Relaxed structures: Mo4S7Se

One point defect at a time was put into Mo4S7Se: S vacancy (site 5 of 7); Mo vacancy (site 4 of 4). The perfect cell has 36 atoms. Its lattice was held, and the atoms relaxed.

Mo4S7Se (P3m1), relaxed in r2SCAN+D3(BJ) (VASP):
{"group": "P3m1", "cell": {"a": 3.185, "c": 24.814}, "sites": [["Mo", "1a", 0, 0, 0.3734], ["Mo", "1a", 0, 0, 0.878], ["Mo", "1b", "1/3", "2/3", 0.1256], ["Mo", "1b", "1/3", "2/3", 0.6206], ["S", "1a", 0, 0, 0.0633], ["S", "1a", 0, 0, 0.1881], ["S", "1a", 0, 0, 0.5587], ["S", "1b", "1/3", "2/3", 0.311], ["S", "1b", "1/3", "2/3", 0.4358], ["S", "1b", "1/3", "2/3", 0.8156], ["S", "1b", "1/3", "2/3", 0.9404], ["Se", "1a", 0, 0, 0.6895]]}

Mo4S7Se (P3m1), relaxed in rev-vdW-DF2 (VASP):
{"group": "P3m1", "cell": {"a": 3.183, "c": 24.823}, "sites": [["Mo", "1a", 0, 0, 0.3734], ["Mo", "1a", 0, 0, 0.878], ["Mo", "1b", "1/3", "2/3", 0.1256], ["Mo", "1b", "1/3", "2/3", 0.6205], ["S", "1a", 0, 0, 0.0627], ["S", "1a", 0, 0, 0.1886], ["S", "1a", 0, 0, 0.5581], ["S", "1b", "1/3", "2/3", 0.3104], ["S", "1b", "1/3", "2/3", 0.4364], ["S", "1b", "1/3", "2/3", 0.815], ["S", "1b", "1/3", "2/3", 0.941], ["Se", "1a", 0, 0, 0.6903]]}

A neutral S vacancy (site 5 of 7) in Mo4S7Se (P3m1), 36-atom cell, relaxed in r2SCAN+D3(BJ) (VASP):
{"group": "P31m", "cell": {"a": 5.516, "c": 24.814}, "sites": [["Mo", "1a", 0, 0, 0.3796], ["Mo", "1a", 0, 0, 0.8735], ["Mo", "2b", "1/3", "2/3", 0.3797], ["Mo", "2b", "1/3", "2/3", 0.8734], ["Mo", "3c", 0, 0.3333, 0.1218], ["Mo", "3c", 0, 0.3344, 0.6273], ["S", "1a", 0, 0, 0.0593], ["S", "1a", 0, 0, 0.1842], ["S", "1a", 0, 0, 0.5674], ["S", "2b", "1/3", "2/3", 0.0593], ["S", "2b", "1/3", "2/3", 0.1842], ["S", "2b", "1/3", "2/3", 0.5645], ["S", "2b", "1/3", "2/3", 0.6897], ["S", "3c", 0, 0.333, 0.811], ["S", "3c", 0, 0.3331, 0.4416], ["S", "3c", 0, 0.3334, 0.9359], ["Se", "3c", 0, 0.3334, 0.3107]]}

A neutral S vacancy (site 5 of 7) in Mo4S7Se (P3m1), 36-atom cell, relaxed in rev-vdW-DF2 (VASP):
{"group": "P31m", "cell": {"a": 5.514, "c": 24.823}, "sites": [["Mo", "1a", 0, 0, 0.3795], ["Mo", "1a", 0, 0, 0.8739], ["Mo", "2b", "1/3", "2/3", 0.3795], ["Mo", "2b", "1/3", "2/3", 0.8738], ["Mo", "3c", 0, 0.3333, 0.1217], ["Mo", "3c", 0, 0.3345, 0.6273], ["S", "1a", 0, 0, 0.0587], ["S", "1a", 0, 0, 0.1847], ["S", "1a", 0, 0, 0.5666], ["S", "2b", "1/3", "2/3", 0.0587], ["S", "2b", "1/3", "2/3", 0.1847], ["S", "2b", "1/3", "2/3", 0.564], ["S", "2b", "1/3", "2/3", 0.6902], ["S", "3c", 0, 0.333, 0.8108], ["S", "3c", 0, 0.3331, 0.442], ["S", "3c", 0, 0.3334, 0.9368], ["Se", "3c", 0, 0.3334, 0.3098]]}

A neutral Mo vacancy (site 4 of 4) in Mo4S7Se (P3m1), 36-atom cell, spin-polarized, relaxed in r2SCAN+D3(BJ) (VASP):
{"group": "P31m", "cell": {"a": 5.516, "c": 24.814}, "sites": [["Mo", "1a", 0, 0, 0.3799], ["Mo", "2b", "1/3", "2/3", 0.3799], ["Mo", "2b", "1/3", "2/3", 0.8739], ["Mo", "3c", 0, 0.3334, 0.6274], ["Mo", "3c", 0, 0.3334, 0.121], ["S", "1a", 0, 0, 0.0585], ["S", "1a", 0, 0, 0.1834], ["S", "1a", 0, 0, 0.5651], ["S", "1a", 0, 0, 0.6898], ["S", "2b", "1/3", "2/3", 0.0585], ["S", "2b", "1/3", "2/3", 0.1834], ["S", "2b", "1/3", "2/3", 0.565], ["S", "2b", "1/3", "2/3", 0.6898], ["S", "3c", 0, 0.3333, 0.4417], ["S", "3c", 0, 0.3499, 0.8119], ["S", "3c", 0, 0.3518, 0.9364], ["Se", "3c", 0, 0.3333, 0.3109]]}

A neutral Mo vacancy (site 4 of 4) in Mo4S7Se (P3m1), 36-atom cell, spin-polarized, relaxed in rev-vdW-DF2 (VASP):
{"group": "P31m", "cell": {"a": 5.514, "c": 24.823}, "sites": [["Mo", "1a", 0, 0, 0.3799], ["Mo", "2b", "1/3", "2/3", 0.3799], ["Mo", "2b", "1/3", "2/3", 0.8739], ["Mo", "3c", 0, 0.3335, 0.6281], ["Mo", "3c", 0, 0.3335, 0.1204], ["S", "1a", 0, 0, 0.0574], ["S", "1a", 0, 0, 0.1834], ["S", "1a", 0, 0, 0.5651], ["S", "1a", 0, 0, 0.691], ["S", "2b", "1/3", "2/3", 0.0573], ["S", "2b", "1/3", "2/3", 0.1834], ["S", "2b", "1/3", "2/3", 0.5651], ["S", "2b", "1/3", "2/3", 0.6911], ["S", "3c", 0, "1/3", 0.4423], ["S", "3c", 0, 0.347, 0.8115], ["S", "3c", 0, 0.3482, 0.9368], ["Se", "3c", 0, 0.3333, 0.3101]]}
